Computed properties of Ge6MoWCo4 (I4/mmm)

This crystal was derived from Ti3WCo2 (P4/mmm) by replacing 50% of the W by Mo in an ordered pattern, then replacing Ti by Al, then replacing Al by Ge.

The geometry is from r2SCAN (our DFT code, 500 eV cutoff) under symmetry constraints. Values from the hybrid HSE06 (our DFT code) and PBEsol (our DFT code) follow a separate relaxation.

Computing times, on virtual CPUs of a shared AMD EPYC server
Method | k-points | One run
r2SCAN (our DFT code) | 8×8×8 | 91 s on 1 CPU
PBEsol (our DFT code) | 8×8×8 | 65 s on 1 CPU
MS2 (VASP) | 8×8×8 | not given
HSE06 (our DFT code) | 8×8×8 | 48 s on 16 CPUs
One run is the wall time to compute the 12-atom cell from scratch, at fixed geometry with those k-points, plus any analysis of its bands, orbitals and charges, which differs between methods.

A machine-learned potential finds that this structure, once disturbed, distorts and gains at least 22 meV per atom. The properties listed below are for a state with no moment on Co. HSE06 tends to make a metal's bands too wide and its moments too large, so a GGA is often nearer to measurement. The density of states is a broadened average over interpolated bands, and can be 20% or more from the value at the Fermi level itself.

The crystal is tetragonal (I4/mmm). Its primitive cell in POSCAR format:
Ge6MoWCo4
1.0
-3.002 3.002 0
-3.002 -3.002 0
3.002 0 8.6432
Ge Co Mo W
6 4 1 1
Direct
0 0 0
0.5 0.5 0
0.1581 0.1581 0.3162
0.6581 0.6581 0.3162
0.3419 0.3419 0.6838
0.8419 0.8419 0.6838
0.0776 0.5776 0.1553
0.5782 0.0782 0.1563
0.4224 0.9224 0.8447
0.9218 0.4218 0.8437
0.25 0.75 0.5
0.75 0.25 0.5

Property | Method and value
Formation energy (eV/atom) | r2SCAN gives 0.264, HSE06 gives 0.348, PBEsol gives 0.022
Volume per atom (Å³) | r2SCAN gives 12.98, HSE06 gives 12.78, PBEsol gives 12.87
Bulk modulus (GPa) | PBEsol gives 194
Density of states within 0.4 eV of E_F (states/eV per atom) | r2SCAN gives 0.77, HSE06 gives 0.47, PBEsol gives 0.84

It has no band gap in r2SCAN. It has none in HSE06 either.

At 0 K, r2SCAN finds no imaginary vibration at the zone centre, though the machine-learned potential PET-OMat-S finds almost no stiffness against one strain. In r2SCAN it is unstable against its elements.